Trigonal Al2NP from first principles

The starting structure is that of GaP (F-43m), with half of the P replaced by N and Ga replaced by Al in one ordered arrangement.

Method
PBEsol: plane-wave DFT (VASP), gave the structure
PET-MAD-S 1.6: machine-learned potential, relaxed for itself
LAK: meta-GGA DFT (VASP), at the PBEsol geometry

Computing times, on virtual CPUs of a shared server
Method | k-points | One run
PBEsol (VASP) | 10×10×10 | 42 s on 1 CPU
LAK (VASP) | 10×10×10 | 3.8 min on 1 CPU
PET-MAD-S 1.6 | n/a | under 1 s on 1 CPU
One run is the wall time to compute the 4-atom cell from scratch, at fixed geometry with those k-points, plus any analysis of its bands, orbitals and charges, which differs between methods.

The formation energy's elemental references include orthorhombic P.

Properties
Property | Method and value
Band gap (eV) | PBEsol gives 0.00, LAK gives 0.12
Formation energy (eV/atom) | PBEsol gives −0.696, PET-MAD-S 1.6 gives −0.812
Volume per atom (Å³) | PBEsol gives 14.94, PET-MAD-S 1.6 gives 14.89
Bulk modulus (GPa) | PBEsol gives 111, PET-MAD-S 1.6 gives 122
Shear modulus (GPa) | PBEsol gives 45, PET-MAD-S 1.6 gives 69
Highest TO phonon at Γ (cm⁻¹) | PBEsol gives 639, PET-MAD-S 1.6 gives 676

It has no band gap in PBEsol.

Stability
At 0 K, PBEsol finds no imaginary vibration at the zone centre.

Structure
data_Al2NP
_symmetry_space_group_name_H-M 'R3m'
_symmetry_Int_Tables_number 160
_cell_length_a 3.446
_cell_length_b 3.446
_cell_length_c 17.439
_cell_angle_alpha 90
_cell_angle_beta 90
_cell_angle_gamma 120
loop_
_atom_site_label
_atom_site_fract_x
_atom_site_fract_y
_atom_site_fract_z
N1 0 0 0.1248
Al1 0 0 0.0158
Al2 0 0 0.4875
P1 0 0 0.6219